Relaxed structures: CsBrF

Films of CsBrF with (110) faces were cut to different thicknesses. Each has the bulk's composition, and bare surfaces. Indices refer to the conventional cell of the ordered crystal (I4/mmm). The in-plane lattice was held at the bulk's, and all atoms relaxed.

The (110) surface of CsBrF (I4/mmm), 6.1 Å film, relaxed in PBEsol (GPAW):
12
Lattice="6.0563 0 0 -3.0281 9.8067 0 0 0 16.0254" pbc="T T F"
Br 3.028 1.21 6.468
Cs 0 3.324 6.498
Cs 3.028 6.483 6.498
Br 0 8.597 6.468
F 3.028 3.631 6.666
F 0 6.176 6.666
F 0 3.631 9.359
F 3.028 6.176 9.359
Cs 3.028 3.324 9.528
Cs 0 6.483 9.528
Br 0 1.21 9.557
Br 3.028 8.597 9.557

The (110) surface of CsBrF (I4/mmm), 9.1 Å film, relaxed in PBEsol (GPAW):
18
Lattice="6.0563 0 0 -3.0281 9.8067 0 0 0 19.0508" pbc="T T F"
Br 3.028 1.212 6.399
Br 0 8.595 6.399
Cs 0 3.341 6.526
Cs 3.028 6.465 6.526
F 3.028 3.635 6.592
F 0 6.172 6.592
Br 0 1.203 9.525
Cs 3.028 3.243 9.525
F 0 3.619 9.525
F 3.028 6.188 9.525
Cs 0 6.564 9.525
Br 3.028 8.604 9.525
Cs 0 3.341 12.525
F 3.028 3.635 12.459
F 0 6.172 12.459
Cs 3.028 6.465 12.525
Br 3.028 1.212 12.652
Br 0 8.595 12.652

The (110) surface of CsBrF (I4/mmm), 12.1 Å film, relaxed in PBEsol (GPAW):
24
Lattice="6.0563 0 0 -3.0281 9.8067 0 0 0 22.0762" pbc="T T F"
Br 3.028 1.211 6.408
Br 0 8.595 6.408
Cs 0 3.34 6.504
Cs 3.028 6.467 6.504
F 3.028 3.634 6.595
F 0 6.173 6.595
Br 0 1.203 9.489
Cs 3.028 3.272 9.529
F 0 3.62 9.484
F 3.028 6.186 9.484
Cs 0 6.535 9.529
Br 3.028 8.603 9.489
Cs 0 3.272 12.547
Cs 3.028 6.535 12.547
Br 3.028 1.203 12.588
F 3.028 3.62 12.592
F 0 6.186 12.592
Br 0 8.603 12.588
F 0 3.634 15.481
F 3.028 6.173 15.481
Cs 3.028 3.34 15.572
Cs 0 6.467 15.572
Br 0 1.211 15.669
Br 3.028 8.595 15.669
